Relaxed structures: Cd2SSe

Biaxial strain was applied to Cd2SSe in the (0001) plane. Positive strain is tensile. Indices refer to the conventional cell of the ordered crystal (R3m). On the cubic axes of the simpler crystal in which S and Se aren't told apart, (0001) is of the type {111}. The atoms and the rest of the lattice relaxed, so that the only stress is the imposed one.

Cd2SSe (R3m), relaxed in MS1 (VASP):
{"group": "R3m", "cell": {"a": 4.262, "c": 20.924}, "sites": [["Cd", "3a", 0, 0, 0.5031], ["Cd", "3a", 0, 0, 0.9967], ["S", "3a", 0, 0, 0.8745], ["Se", "3a", 0, 0, 0.3757]]}

Cd2SSe (R3m), -3% biaxial strain in the (0001) plane, relaxed in r2SCAN (VASP):
{"group": "R3m", "cell": {"a": 4.12, "c": 21.412}, "sites": [["Cd", "3a", 0, 0, 0.5012], ["Cd", "3a", 0, 0, 0.9944], ["S", "3a", 0, 0, 0.8764], ["Se", "3a", 0, 0, 0.378]]}

Cd2SSe (R3m), -3% biaxial strain in the (0001) plane, relaxed in MS1 (VASP):
{"group": "R3m", "cell": {"a": 4.135, "c": 21.458}, "sites": [["Cd", "3a", 0, 0, 0.5011], ["Cd", "3a", 0, 0, 0.9947], ["S", "3a", 0, 0, 0.8764], ["Se", "3a", 0, 0, 0.3778]]}

Cd2SSe (R3m), -1.5% biaxial strain in the (0001) plane, relaxed in r2SCAN (VASP):
{"group": "R3m", "cell": {"a": 4.184, "c": 21.126}, "sites": [["Cd", "3a", 0, 0, 0.0046], ["Cd", "3a", 0, 0, 0.4977], ["S", "3a", 0, 0, 0.1247], ["Se", "3a", 0, 0, 0.6231]]}

Cd2SSe (R3m), -1.5% biaxial strain in the (0001) plane, relaxed in PBEsol (Quantum ESPRESSO):
{"group": "R3m", "cell": {"a": 4.15, "c": 20.96}, "sites": [["Cd", "3a", 0, 0, 0.0047], ["Cd", "3a", 0, 0, 0.4976], ["S", "3a", 0, 0, 0.1247], ["Se", "3a", 0, 0, 0.623]]}

Cd2SSe (R3m), -1.5% biaxial strain in the (0001) plane, relaxed in MS1 (VASP):
{"group": "R3m", "cell": {"a": 4.198, "c": 21.188}, "sites": [["Cd", "3a", 0, 0, 0.5021], ["Cd", "3a", 0, 0, 0.9958], ["S", "3a", 0, 0, 0.8754], ["Se", "3a", 0, 0, 0.3767]]}

Cd2SSe (R3m), +1.5% biaxial strain in the (0001) plane, relaxed in r2SCAN (VASP):
{"group": "R3m", "cell": {"a": 4.311, "c": 20.565}, "sites": [["Cd", "3a", 0, 0, 0.5043], ["Cd", "3a", 0, 0, 0.9975], ["S", "3a", 0, 0, 0.8734], ["Se", "3a", 0, 0, 0.3748]]}

Cd2SSe (R3m), +1.5% biaxial strain in the (0001) plane, relaxed in MS1 (VASP):
{"group": "R3m", "cell": {"a": 4.326, "c": 20.665}, "sites": [["Cd", "3a", 0, 0, 0.0022], ["Cd", "3a", 0, 0, 0.4962], ["S", "3a", 0, 0, 0.1263], ["Se", "3a", 0, 0, 0.6253]]}

Cd2SSe (R3m), +3% biaxial strain in the (0001) plane, relaxed in r2SCAN (VASP):
{"group": "R3m", "cell": {"a": 4.375, "c": 20.295}, "sites": [["Cd", "3a", 0, 0, 0.0015], ["Cd", "3a", 0, 0, 0.4948], ["S", "3a", 0, 0, 0.1275], ["Se", "3a", 0, 0, 0.6262]]}

Cd2SSe (R3m), +3% biaxial strain in the (0001) plane, relaxed in MS1 (VASP):
{"group": "R3m", "cell": {"a": 4.39, "c": 20.417}, "sites": [["Cd", "3a", 0, 0, 0.0013], ["Cd", "3a", 0, 0, 0.4954], ["S", "3a", 0, 0, 0.1271], ["Se", "3a", 0, 0, 0.6262]]}

Cd2SSe (R3m), +3% biaxial strain in the (0001) plane, other dimensions held, relaxed in r2SCAN (VASP):
{"group": "R3m", "cell": {"a": 4.375, "c": 20.844}, "sites": [["Cd", "3a", 0, 0, 0.0024], ["Cd", "3a", 0, 0, 0.4959], ["S", "3a", 0, 0, 0.1263], ["Se", "3a", 0, 0, 0.6253]]}

Cd2SSe (R3m), +3% biaxial strain in the (0001) plane, other dimensions held, relaxed in MS1 (VASP):
{"group": "R3m", "cell": {"a": 4.39, "c": 20.924}, "sites": [["Cd", "3a", 0, 0, 0.0022], ["Cd", "3a", 0, 0, 0.4964], ["S", "3a", 0, 0, 0.1261], ["Se", "3a", 0, 0, 0.6254]]}
